Relaxed structures: Sc2InN3

In Sc2InN3, every Sc atom was replaced by Al, Ga or Y. Each began in the structure of Sc2InN3, and the atoms and the lattice relaxed within its symmetry.

Ga2InN3 (Immm), unstable to distortion according to a learned potential, relaxed in PBEsol (VASP):
{"group": "Immm", "cell": {"a": 3.077, "b": 4.415, "c": 9.301}, "sites": [["Ga", "4i", 0, 0, 0.3298], ["In", "2a", 0, 0, 0], ["N", "2d", 0, 0.5, 0], ["N", "4j", 0, 0.5, 0.3188]]}

Y2InN3 (Immm), relaxed in PBEsol (VASP):
{"group": "Immm", "cell": {"a": 3.405, "b": 4.83, "c": 10.046}, "sites": [["In", "2a", 0, 0, 0], ["N", "2d", 0, 0.5, 0], ["N", "4j", 0, 0.5, 0.332], ["Y", "4i", 0, 0, 0.3346]]}

Al2InN3 (Immm), held on the lattice of Sc2InN3, relaxed in PBEsol (VASP):
{"group": "Immm", "cell": {"a": 3.22, "b": 4.539, "c": 9.581}, "sites": [["Al", "4i", 0, 0, 0.3257], ["In", "2a", 0, 0, 0], ["N", "2d", 0, 0.5, 0], ["N", "4j", 0, 0.5, 0.3134]]}
